Relaxed structures: Sn2GeSiO8

One point defect at a time was put into Sn2GeSiO8: Ge-on-Si antisite; Sn-on-Ge antisite; Sn vacancy (site 1 of 2). The perfect cell has 48 atoms. Its lattice was held, and the atoms relaxed.

Sn2GeSiO8 (P2), relaxed in r2SCAN+D3(BJ)-ATM:
{"group": "P2", "cell": {"a": 4.495, "b": 5.44, "c": 4.901, "beta": 93.01}, "sites": [["Ge", "1d", 0.5, 0.351, 0.5], ["O", "2e", 0.241, 0.12, 0.3513], ["O", "2e", 0.2539, 0.8707, 0.8532], ["O", "2e", 0.2843, 0.4076, 0.8187], ["O", "2e", 0.2875, 0.6043, 0.2998], ["Si", "1c", 0.5, 0.6511, 0], ["Sn", "1a", 0, 0.1742, 0], ["Sn", "1b", 0, 0.8183, 0.5]]}

A neutral Ge-on-Si antisite in Sn2GeSiO8 (P2), 48-atom cell, relaxed in r2SCAN:
{"group": "C2", "cell": {"a": 12.974, "b": 10.895, "c": 9.012, "beta": 130.94}, "sites": [["Ge", "2b", 0, 0.3275, 0.5], ["Ge", "4c", 0.248, 0.6749, 0.2475], ["Ge", "4c", 0.2498, 0.6746, 0.7497], ["O", "4c", 0.0721, 0.9353, 0.4496], ["O", "4c", 0.0733, 0.9356, 0.95], ["O", "4c", 0.0735, 0.4349, 0.9504], ["O", "4c", 0.078, 0.4415, 0.4497], ["O", "4c", 0.0895, 0.704, 0.9822], ["O", "4c", 0.0906, 0.2033, 0.9835], ["O", "4c", 0.0908, 0.7041, 0.4826], ["O", "4c", 0.0955, 0.2009, 0.4846], ["O", "4c", 0.1495, 0.8027, 0.2557], ["O", "4c", 0.1495, 0.8016, 0.7552], ["O", "4c", 0.1501, 0.3019, 0.2559], ["O", "4c", 0.1561, 0.2996, 0.7672], ["O", "4c", 0.1748, 0.5596, 0.8048], ["O", "4c", 0.175, 0.0599, 0.8045], ["O", "4c", 0.1751, 0.5595, 0.3025], ["O", "4c", 0.1755, 0.0597, 0.305], ["Si", "2a", 0, 0.3254, 0], ["Si", "2a", 0, 0.8264, 0], ["Si", "2b", 0, 0.8248, 0.5], ["Sn", "4c", 0.0001, 0.087, 0.7515], ["Sn", "4c", 0.0005, 0.5882, 0.2488], ["Sn", "4c", 0.2478, 0.909, 0.5006], ["Sn", "4c", 0.2488, 0.9101, 0.9964]]}

A neutral Ge-on-Si antisite in Sn2GeSiO8 (P2), 48-atom cell, relaxed in PBEsol:
{"group": "C2", "cell": {"a": 12.988, "b": 10.916, "c": 9.036, "beta": 130.84}, "sites": [["Ge", "2b", 0, 0.328, 0.5], ["Ge", "4c", 0.2479, 0.6746, 0.2474], ["Ge", "4c", 0.2497, 0.6742, 0.7497], ["O", "4c", 0.0722, 0.9361, 0.4501], ["O", "4c", 0.0734, 0.9364, 0.9505], ["O", "4c", 0.0736, 0.4356, 0.9508], ["O", "4c", 0.0785, 0.4427, 0.4508], ["O", "4c", 0.09, 0.7049, 0.9822], ["O", "4c", 0.0911, 0.2041, 0.9836], ["O", "4c", 0.0913, 0.705, 0.4826], ["O", "4c", 0.0963, 0.2019, 0.4846], ["O", "4c", 0.1487, 0.8021, 0.2552], ["O", "4c", 0.1487, 0.8009, 0.7548], ["O", "4c", 0.1494, 0.3013, 0.2555], ["O", "4c", 0.1554, 0.2987, 0.7672], ["O", "4c", 0.1745, 0.5586, 0.8044], ["O", "4c", 0.1747, 0.059, 0.8039], ["O", "4c", 0.1749, 0.5585, 0.3019], ["O", "4c", 0.1753, 0.0587, 0.3046], ["Si", "2a", 0, 0.3256, 0], ["Si", "2a", 0, 0.8267, 0], ["Si", "2b", 0, 0.825, 0.5], ["Sn", "4c", 0.0001, 0.0877, 0.7516], ["Sn", "4c", 0.0005, 0.5889, 0.2487], ["Sn", "4c", 0.2476, 0.9082, 0.5006], ["Sn", "4c", 0.2487, 0.9094, 0.9963]]}

A neutral Ge-on-Si antisite in Sn2GeSiO8 (P2), 48-atom cell, relaxed in r2SCAN+D3(BJ)-ATM:
{"group": "C2", "cell": {"a": 12.946, "b": 10.879, "c": 8.989, "beta": 130.89}, "sites": [["Ge", "2b", 0, 0.3275, 0.5], ["Ge", "4c", 0.248, 0.6749, 0.2475], ["Ge", "4c", 0.2498, 0.6746, 0.7497], ["O", "4c", 0.0721, 0.9355, 0.4497], ["O", "4c", 0.0733, 0.9357, 0.9501], ["O", "4c", 0.0734, 0.435, 0.9505], ["O", "4c", 0.078, 0.4417, 0.45], ["O", "4c", 0.0896, 0.7041, 0.9821], ["O", "4c", 0.0907, 0.2034, 0.9834], ["O", "4c", 0.0909, 0.7042, 0.4825], ["O", "4c", 0.0956, 0.201, 0.4845], ["O", "4c", 0.1494, 0.8026, 0.2557], ["O", "4c", 0.1494, 0.8015, 0.7553], ["O", "4c", 0.15, 0.3018, 0.256], ["O", "4c", 0.156, 0.2995, 0.7673], ["O", "4c", 0.1748, 0.5595, 0.8047], ["O", "4c", 0.175, 0.0598, 0.8043], ["O", "4c", 0.1751, 0.5593, 0.3023], ["O", "4c", 0.1755, 0.0595, 0.3049], ["Si", "2a", 0, 0.3254, 0], ["Si", "2a", 0, 0.8265, 0], ["Si", "2b", 0, 0.8248, 0.5], ["Sn", "4c", 0.0001, 0.087, 0.7515], ["Sn", "4c", 0.0005, 0.5882, 0.2488], ["Sn", "4c", 0.2478, 0.909, 0.5006], ["Sn", "4c", 0.2488, 0.9101, 0.9964]]}

A neutral Sn-on-Ge antisite in Sn2GeSiO8 (P2), 48-atom cell, relaxed in r2SCAN:
{"group": "C2", "cell": {"a": 12.974, "b": 10.895, "c": 9.012, "beta": 130.94}, "sites": [["Ge", "2a", 0, 0.9273, 0], ["Ge", "2b", 0, 0.4257, 0.5], ["Ge", "2b", 0, 0.9238, 0.5], ["O", "4c", 0.0717, 0.8098, 0.9436], ["O", "4c", 0.0742, 0.8096, 0.4444], ["O", "4c", 0.0745, 0.3112, 0.4446], ["O", "4c", 0.0818, 0.3004, 0.9425], ["O", "4c", 0.098, 0.0522, 0.493], ["O", "4c", 0.1002, 0.5529, 0.4946], ["O", "4c", 0.1005, 0.0515, 0.9933], ["O", "4c", 0.107, 0.5571, 0.9974], ["O", "4c", 0.1583, 0.953, 0.7668], ["O", "4c", 0.1588, 0.955, 0.2662], ["O", "4c", 0.1594, 0.4544, 0.7668], ["O", "4c", 0.169, 0.4569, 0.2825], ["O", "4c", 0.1745, 0.1865, 0.2975], ["O", "4c", 0.1754, 0.1864, 0.7936], ["O", "4c", 0.176, 0.6858, 0.7988], ["O", "4c", 0.1762, 0.6856, 0.3002], ["Si", "4c", 0.247, 0.0767, 0.7462], ["Si", "4c", 0.2497, 0.0769, 0.2496], ["Sn", "2a", 0, 0.4207, 0], ["Sn", "4c", 0.0003, 0.6593, 0.7486], ["Sn", "4c", 0.0011, 0.1571, 0.7476], ["Sn", "4c", 0.2463, 0.8369, 0.0016], ["Sn", "4c", 0.2482, 0.8361, 0.495]]}

A neutral Sn-on-Ge antisite in Sn2GeSiO8 (P2), 48-atom cell, relaxed in PBEsol:
{"group": "C2", "cell": {"a": 12.988, "b": 10.916, "c": 9.036, "beta": 130.84}, "sites": [["Ge", "2a", 0, 0.927, 0], ["Ge", "2b", 0, 0.4255, 0.5], ["Ge", "2b", 0, 0.9236, 0.5], ["O", "4c", 0.0717, 0.8088, 0.944], ["O", "4c", 0.0744, 0.8086, 0.4448], ["O", "4c", 0.0745, 0.3104, 0.4445], ["O", "4c", 0.0823, 0.2993, 0.9435], ["O", "4c", 0.0987, 0.0516, 0.4934], ["O", "4c", 0.101, 0.5524, 0.4951], ["O", "4c", 0.1014, 0.0508, 0.9936], ["O", "4c", 0.1077, 0.5563, 0.9978], ["O", "4c", 0.1579, 0.954, 0.7667], ["O", "4c", 0.1584, 0.9558, 0.2662], ["O", "4c", 0.159, 0.4552, 0.7668], ["O", "4c", 0.1683, 0.4579, 0.2822], ["O", "4c", 0.1743, 0.1872, 0.2969], ["O", "4c", 0.1752, 0.1872, 0.793], ["O", "4c", 0.1758, 0.6866, 0.7982], ["O", "4c", 0.1759, 0.6863, 0.2996], ["Si", "4c", 0.2471, 0.0769, 0.7463], ["Si", "4c", 0.2497, 0.0772, 0.2496], ["Sn", "2a", 0, 0.4203, 0], ["Sn", "4c", 0.0003, 0.6585, 0.7486], ["Sn", "4c", 0.0012, 0.1564, 0.7476], ["Sn", "4c", 0.2462, 0.8377, 0.0016], ["Sn", "4c", 0.2482, 0.8367, 0.495]]}

A neutral Sn-on-Ge antisite in Sn2GeSiO8 (P2), 48-atom cell, relaxed in r2SCAN+D3(BJ)-ATM:
{"group": "C2", "cell": {"a": 12.946, "b": 10.879, "c": 8.989, "beta": 130.89}, "sites": [["Ge", "2a", 0, 0.9273, 0], ["Ge", "2b", 0, 0.4257, 0.5], ["Ge", "2b", 0, 0.9238, 0.5], ["O", "4c", 0.0716, 0.8097, 0.9437], ["O", "4c", 0.0742, 0.8094, 0.4445], ["O", "4c", 0.0745, 0.3111, 0.4446], ["O", "4c", 0.0819, 0.3001, 0.9428], ["O", "4c", 0.098, 0.0521, 0.493], ["O", "4c", 0.1003, 0.5529, 0.4946], ["O", "4c", 0.1007, 0.0514, 0.9932], ["O", "4c", 0.1071, 0.557, 0.9973], ["O", "4c", 0.1582, 0.9531, 0.767], ["O", "4c", 0.1587, 0.9551, 0.2663], ["O", "4c", 0.1594, 0.4544, 0.7669], ["O", "4c", 0.1689, 0.4571, 0.2826], ["O", "4c", 0.1746, 0.1866, 0.2974], ["O", "4c", 0.1754, 0.1866, 0.7935], ["O", "4c", 0.176, 0.6859, 0.7987], ["O", "4c", 0.1762, 0.6857, 0.3001], ["Si", "4c", 0.247, 0.0767, 0.7462], ["Si", "4c", 0.2497, 0.0769, 0.2496], ["Sn", "2a", 0, 0.4208, 0], ["Sn", "4c", 0.0002, 0.6593, 0.7486], ["Sn", "4c", 0.0011, 0.157, 0.7476], ["Sn", "4c", 0.2463, 0.8369, 0.0016], ["Sn", "4c", 0.2482, 0.8361, 0.495]]}

A neutral Sn vacancy (site 1 of 2) in Sn2GeSiO8 (P2), 48-atom cell, spin-polarized, relaxed in r2SCAN:
{"group": "C2", "cell": {"a": 12.974, "b": 10.895, "c": 9.012, "beta": 130.94}, "sites": [["Ge", "4c", 0.2454, 0.1783, 0.4968], ["Ge", "4c", 0.248, 0.1781, 0.9945], ["O", "4c", 0.0639, 0.927, 0.1946], ["O", "4c", 0.073, 0.4365, 0.2021], ["O", "4c", 0.0768, 0.9336, 0.7038], ["O", "4c", 0.0771, 0.4346, 0.7037], ["O", "4c", 0.0869, 0.2017, 0.7293], ["O", "4c", 0.0896, 0.6975, 0.2367], ["O", "4c", 0.0919, 0.7011, 0.7323], ["O", "4c", 0.0938, 0.2129, 0.2396], ["O", "4c", 0.1487, 0.8029, 0.5049], ["O", "4c", 0.1494, 0.8008, 0.0061], ["O", "4c", 0.1517, 0.3037, 0.0042], ["O", "4c", 0.1543, 0.3068, 0.5188], ["O", "4c", 0.1665, 0.0641, 0.0418], ["O", "4c", 0.174, 0.0579, 0.5506], ["O", "4c", 0.1776, 0.561, 0.0595], ["O", "4c", 0.1832, 0.5647, 0.5704], ["Si", "4c", 0.0011, 0.3245, 0.2537], ["Si", "4c", 0.0016, 0.8194, 0.7474], ["Sn", "2a", 0, 0.5868, 0], ["Sn", "2b", 0, 0.0836, 0.5], ["Sn", "2b", 0, 0.5802, 0.5], ["Sn", "4c", 0.2371, 0.9164, 0.238], ["Sn", "4c", 0.2476, 0.4073, 0.2489]]}

A neutral Sn vacancy (site 1 of 2) in Sn2GeSiO8 (P2), 48-atom cell, spin-polarized, relaxed in PBEsol:
{"group": "C2", "cell": {"a": 12.988, "b": 10.916, "c": 9.036, "beta": 130.84}, "sites": [["Ge", "4c", 0.2453, 0.1736, 0.9951], ["Ge", "4c", 0.2467, 0.1785, 0.4993], ["O", "4c", 0.0622, 0.9274, 0.1958], ["O", "4c", 0.0724, 0.4383, 0.2039], ["O", "4c", 0.0773, 0.4349, 0.7025], ["O", "4c", 0.0776, 0.9325, 0.7023], ["O", "4c", 0.0854, 0.2018, 0.7274], ["O", "4c", 0.0887, 0.6989, 0.2355], ["O", "4c", 0.0929, 0.7008, 0.7321], ["O", "4c", 0.0971, 0.2177, 0.2425], ["O", "4c", 0.1471, 0.802, 0.5036], ["O", "4c", 0.1497, 0.3044, 0.0007], ["O", "4c", 0.1501, 0.7979, 0.006], ["O", "4c", 0.1551, 0.3082, 0.5208], ["O", "4c", 0.1641, 0.064, 0.0408], ["O", "4c", 0.1743, 0.0572, 0.5506], ["O", "4c", 0.1774, 0.5592, 0.0607], ["O", "4c", 0.1814, 0.5633, 0.5649], ["Si", "4c", 0.0006, 0.3251, 0.2556], ["Si", "4c", 0.0042, 0.8193, 0.7491], ["Sn", "2a", 0, 0.5882, 0], ["Sn", "2b", 0, 0.0822, 0.5], ["Sn", "2b", 0, 0.581, 0.5], ["Sn", "4c", 0.2323, 0.9203, 0.2301], ["Sn", "4c", 0.2461, 0.4052, 0.2484]]}

A neutral Sn vacancy (site 1 of 2) in Sn2GeSiO8 (P2), 48-atom cell, spin-polarized, relaxed in r2SCAN+D3(BJ)-ATM:
{"group": "C2", "cell": {"a": 12.946, "b": 10.879, "c": 8.989, "beta": 130.89}, "sites": [["Ge", "4c", 0.2456, 0.1781, 0.4969], ["Ge", "4c", 0.2477, 0.1779, 0.9942], ["O", "4c", 0.0632, 0.9275, 0.1933], ["O", "4c", 0.0728, 0.437, 0.2023], ["O", "4c", 0.0771, 0.9336, 0.7043], ["O", "4c", 0.0773, 0.4347, 0.7038], ["O", "4c", 0.0867, 0.2017, 0.7289], ["O", "4c", 0.0895, 0.6977, 0.2364], ["O", "4c", 0.0923, 0.701, 0.7325], ["O", "4c", 0.0944, 0.2134, 0.2398], ["O", "4c", 0.1483, 0.803, 0.5044], ["O", "4c", 0.1495, 0.8006, 0.0064], ["O", "4c", 0.1515, 0.3037, 0.004], ["O", "4c", 0.1542, 0.3068, 0.5188], ["O", "4c", 0.1655, 0.0644, 0.0412], ["O", "4c", 0.1741, 0.0575, 0.5503], ["O", "4c", 0.1778, 0.5608, 0.0595], ["O", "4c", 0.1831, 0.5645, 0.5701], ["Si", "4c", 0.001, 0.3245, 0.2534], ["Si", "4c", 0.002, 0.8193, 0.7479], ["Sn", "2a", 0, 0.5868, 0], ["Sn", "2b", 0, 0.0831, 0.5], ["Sn", "2b", 0, 0.5802, 0.5], ["Sn", "4c", 0.2369, 0.9166, 0.2376], ["Sn", "4c", 0.2473, 0.4069, 0.2489]]}
